Relaxed structures: BaPd2As2

In BaPd2As2, every Pd atom was replaced by Cu, Zn or Ag. Each began in the structure of BaPd2As2, and the atoms and the lattice relaxed within its symmetry.

BaPd2As2 (P4/mmm), relaxed in vdW-DF2 (VASP):
{"group": "P4/mmm", "cell": {"a": 4.586, "c": 5.925}, "sites": [["As", "2h", 0.5, 0.5, 0.2674], ["Ba", "1a", 0, 0, 0], ["Pd", "2e", 0, 0.5, 0.5]]}

BaPd2As2 (P4/mmm), relaxed in rSCAN (GPAW):
{"group": "P4/mmm", "cell": {"a": 4.385, "c": 5.819}, "sites": [["As", "2h", 0.5, 0.5, 0.2727], ["Ba", "1a", 0, 0, 0], ["Pd", "2e", 0, 0.5, 0.5]]}

BaPd2As2 (P4/mmm), relaxed in HSE06 (our DFT code):
{"group": "P4/mmm", "cell": {"a": 4.384, "c": 5.836}, "sites": [["As", "2h", 0.5, 0.5, 0.2775], ["Ba", "1a", 0, 0, 0], ["Pd", "2e", 0, 0.5, 0.5]]}

BaPd2As2 (P4/mmm), relaxed in rev-vdW-DF2 (CP2K):
{"group": "P4/mmm", "cell": {"a": 4.419, "c": 5.744}, "sites": [["As", "2h", 0.5, 0.5, 0.2615], ["Ba", "1a", 0, 0, 0], ["Pd", "2e", 0, 0.5, 0.5]]}

BaCu2As2 (P4/mmm), relaxed in r2SCAN (our DFT code):
{"group": "P4/mmm", "cell": {"a": 4.006, "c": 6.529}, "sites": [["As", "2h", 0.5, 0.5, 0.2773], ["Ba", "1a", 0, 0, 0], ["Cu", "2e", 0, 0.5, 0.5]]}

BaCu2As2 (P4/mmm), relaxed in PBEsol (our DFT code):
{"group": "P4/mmm", "cell": {"a": 3.989, "c": 6.307}, "sites": [["As", "2h", 0.5, 0.5, 0.2722], ["Ba", "1a", 0, 0, 0], ["Cu", "2e", 0, 0.5, 0.5]]}

BaCu2As2 (P4/mmm), relaxed in vdW-DF2 (VASP):
{"group": "P4/mmm", "cell": {"a": 4.241, "c": 6.615}, "sites": [["As", "2h", 0.5, 0.5, 0.2659], ["Ba", "1a", 0, 0, 0], ["Cu", "2e", 0, 0.5, 0.5]]}

BaCu2As2 (P4/mmm), relaxed in rSCAN (GPAW):
{"group": "P4/mmm", "cell": {"a": 4.025, "c": 6.517}, "sites": [["As", "2h", 0.5, 0.5, 0.277], ["Ba", "1a", 0, 0, 0], ["Cu", "2e", 0, 0.5, 0.5]]}

BaCu2As2 (P4/mmm), relaxed in HSE06 (our DFT code):
{"group": "P4/mmm", "cell": {"a": 4.085, "c": 6.346}, "sites": [["As", "2h", 0.5, 0.5, 0.2746], ["Ba", "1a", 0, 0, 0], ["Cu", "2e", 0, 0.5, 0.5]]}

BaCu2As2 (P4/mmm), relaxed in rev-vdW-DF2 (CP2K):
{"group": "P4/mmm", "cell": {"a": 4.089, "c": 6.438}, "sites": [["As", "2h", 0.5, 0.5, 0.2688], ["Ba", "1a", 0, 0, 0], ["Cu", "2e", 0, 0.5, 0.5]]}

BaZn2As2 (P4/mmm), unstable to distortion according to a learned potential, relaxed in r2SCAN (our DFT code):
{"group": "P4/mmm", "cell": {"a": 4.124, "c": 6.616}, "sites": [["As", "2h", 0.5, 0.5, 0.2454], ["Ba", "1a", 0, 0, 0], ["Zn", "2e", 0, 0.5, 0.5]]}

BaZn2As2 (P4/mmm), unstable to distortion according to a learned potential, relaxed in PBEsol (our DFT code):
{"group": "P4/mmm", "cell": {"a": 4.13, "c": 6.309}, "sites": [["As", "2h", 0.5, 0.5, 0.2343], ["Ba", "1a", 0, 0, 0], ["Zn", "2e", 0, 0.5, 0.5]]}

BaZn2As2 (P4/mmm), unstable to distortion according to a learned potential, relaxed in rSCAN (GPAW):
{"group": "P4/mmm", "cell": {"a": 4.127, "c": 6.632}, "sites": [["As", "2h", 0.5, 0.5, 0.2467], ["Ba", "1a", 0, 0, 0], ["Zn", "2e", 0, 0.5, 0.5]]}

BaZn2As2 (P4/mmm), unstable to distortion according to a learned potential, relaxed in HSE06 (our DFT code):
{"group": "P4/mmm", "cell": {"a": 4.196, "c": 6.413}, "sites": [["As", "2h", 0.5, 0.5, 0.2357], ["Ba", "1a", 0, 0, 0], ["Zn", "2e", 0, 0.5, 0.5]]}

BaZn2As2 (P4/mmm), unstable to distortion according to a learned potential, relaxed in rev-vdW-DF2 (CP2K):
{"group": "P4/mmm", "cell": {"a": 4.219, "c": 6.496}, "sites": [["As", "2h", 0.5, 0.5, 0.2351], ["Ba", "1a", 0, 0, 0], ["Zn", "2e", 0, 0.5, 0.5]]}

BaAg2As2 (P4/mmm), relaxed in r2SCAN (our DFT code):
{"group": "P4/mmm", "cell": {"a": 4.372, "c": 6.246}, "sites": [["Ag", "2e", 0, 0.5, 0.5], ["As", "2h", 0.5, 0.5, 0.2357], ["Ba", "1a", 0, 0, 0]]}

BaAg2As2 (P4/mmm), relaxed in PBEsol (our DFT code):
{"group": "P4/mmm", "cell": {"a": 4.324, "c": 6.083}, "sites": [["Ag", "2e", 0, 0.5, 0.5], ["As", "2h", 0.5, 0.5, 0.2343], ["Ba", "1a", 0, 0, 0]]}

BaAg2As2 (P4/mmm), relaxed in rSCAN (GPAW):
{"group": "P4/mmm", "cell": {"a": 4.379, "c": 6.259}, "sites": [["Ag", "2e", 0, 0.5, 0.5], ["As", "2h", 0.5, 0.5, 0.2366], ["Ba", "1a", 0, 0, 0]]}

BaAg2As2 (P4/mmm), relaxed in HSE06 (our DFT code):
{"group": "P4/mmm", "cell": {"a": 4.445, "c": 6.049}, "sites": [["Ag", "2e", 0, 0.5, 0.5], ["As", "2h", 0.5, 0.5, 0.2261], ["Ba", "1a", 0, 0, 0]]}

BaAg2As2 (P4/mmm), relaxed in rev-vdW-DF2 (CP2K):
{"group": "P4/mmm", "cell": {"a": 4.422, "c": 6.22}, "sites": [["Ag", "2e", 0, 0.5, 0.5], ["As", "2h", 0.5, 0.5, 0.2309], ["Ba", "1a", 0, 0, 0]]}

BaCu2As2 (P4/mmm), held on the lattice of BaPd2As2, relaxed in r2SCAN (our DFT code):
{"group": "P4/mmm", "cell": {"a": 4.375, "c": 5.817}, "sites": [["As", "2h", 0.5, 0.5, 0.261], ["Ba", "1a", 0, 0, 0], ["Cu", "2e", 0, 0.5, 0.5]]}

BaCu2As2 (P4/mmm), held on the lattice of BaPd2As2, relaxed in PBEsol (our DFT code):
{"group": "P4/mmm", "cell": {"a": 4.326, "c": 5.654}, "sites": [["As", "2h", 0.5, 0.5, 0.2547], ["Ba", "1a", 0, 0, 0], ["Cu", "2e", 0, 0.5, 0.5]]}

BaCu2As2 (P4/mmm), held on the lattice of BaPd2As2, relaxed in rSCAN (GPAW):
{"group": "P4/mmm", "cell": {"a": 4.385, "c": 5.819}, "sites": [["As", "2h", 0.5, 0.5, 0.2606], ["Ba", "1a", 0, 0, 0], ["Cu", "2e", 0, 0.5, 0.5]]}

BaCu2As2 (P4/mmm), held on the lattice of BaPd2As2, relaxed in HSE06 (our DFT code):
{"group": "P4/mmm", "cell": {"a": 4.384, "c": 5.836}, "sites": [["As", "2h", 0.5, 0.5, 0.2585], ["Ba", "1a", 0, 0, 0], ["Cu", "2e", 0, 0.5, 0.5]]}

BaCu2As2 (P4/mmm), held on the lattice of BaPd2As2, relaxed in rev-vdW-DF2 (CP2K):
{"group": "P4/mmm", "cell": {"a": 4.419, "c": 5.744}, "sites": [["As", "2h", 0.5, 0.5, 0.2507], ["Ba", "1a", 0, 0, 0], ["Cu", "2e", 0, 0.5, 0.5]]}
